SrCdF4 (I41/a)

SrCdF4 was derived from SrZnF4 (I41/a) by replacing Zn by Cd.

How was it computed?
We optimised the atoms and lattice with plane-wave PBEsol in GPAW, keeping the symmetry. We then ran the hybrid HSE06 (VASP) and r2SCAN (Quantum ESPRESSO) on the result. For comparison we relaxed it with the machine-learned potential SevenNet-l3i5.

Computing times, on virtual CPUs of a shared AMD EPYC server
Method | k-points | One run
PBEsol (GPAW) | 7×7×7 | 3.2 min on 6 CPUs
r2SCAN (Quantum ESPRESSO) | 7×7×7 | not given
HSE06 (VASP) | 4×4×4 | not given
HSE06+BSE (VASP) | 5×5×5 | not given
SevenNet-l3i5 | n/a | 1 s on 1 CPU
One run is the wall time to compute the 12-atom cell from scratch, at fixed geometry with those k-points, plus any analysis of its bands, orbitals and charges, which differs between methods. The time of a method with +BSE in its name includes its semilocal bands and screening, but not the run whose gap it borrows.

Where are the atoms?
The crystal is tetragonal (I41/a). Its primitive cell in POSCAR format:
SrCdF4
1.0
-2.7967 -5.6038 -2.7967
2.7967 -5.6038 2.7967
-2.7967 5.6038 2.7967
F Cd Sr
8 2 2
Direct
0.1249 0.0919 0.4902
0.6251 0.1581 0.0098
0.8419 0.8517 0.467
0.9081 0.3983 0.033
0.6017 0.6347 0.5098
0.1483 0.6153 0.9902
0.3847 0.3749 0.533
0.3653 0.8751 0.967
0.25 0.75 0.5
0.5 0.5 0
0.75 0.25 0.5
0 0 0

Sr has 8 F at 2.46 to 2.47 Å; Cd has 8 F at 2.24 to 2.54 Å.

What does the calculation predict?
Property | PBEsol | HSE06 | SevenNet-l3i5 | r2SCAN
Band gap (eV) | 4.29 | 6.57 | n/a | 5.04
Formation energy (eV/atom) | −3.028 | n/a | −3.101 | n/a
Volume per atom (Å³) | 14.61 | n/a | 15.71 | n/a

In PBEsol the gap is direct; the valence edge is mainly F p. Excitons were added by the Bethe-Salpeter equation (HSE06+BSE, in VASP), on r2SCAN bands moved rigidly to the gap of HSE06. In tests, such excitons' binding energies lay 10 to 90% above those of published calculations. The ions are held still. In a polar crystal their screening weakens the real binding, at times severalfold if it is well under 1 eV. The equation's k-mesh and limited bands can put its refractive index 5% off, or 10% near the absorption edge. HSE06's gap is often 1 to 3 eV too narrow in a wide-gap crystal, and about 1 eV in a thin film, which puts the excitons too low by as much, and an index up to 15% too high. In HSE06+BSE, the lowest direct exciton's binding energy is 1.35 eV, the lowest bright exciton's energy is 5.57 eV and the mean refractive index at 589 nm is 1.55. The binding energy counts from the smallest direct gap, and that exciton is dark or weak.

What has been measured?
A sample of this composition has been made, with a cell that fits Fm-3m (Novikov et al., 2020).

What is known of its stability?
At 0 K, SevenNet-l3i5 finds it unstable against strain.